Relaxed structures: SnGeO2

In SnGeO2, every Ge atom was replaced by Zn, Cd or Pb. Each began in the structure of SnGeO2, and the atoms and the lattice relaxed within its symmetry.

SnCdO2 (Aem2), unstable to distortion according to a learned potential, relaxed in rev-vdW-DF2 (VASP):
{"group": "Aem2", "cell": {"a": 11.271, "b": 4.627, "c": 4.786}, "sites": [["Cd", "4c", 0.1043, 0.25, 0.8108], ["O", "4c", 0.1055, 0.25, 0.3165], ["O", "4c", 0.4338, 0.25, 0.383], ["Sn", "4c", 0.3752, 0.25, 0.9482]]}
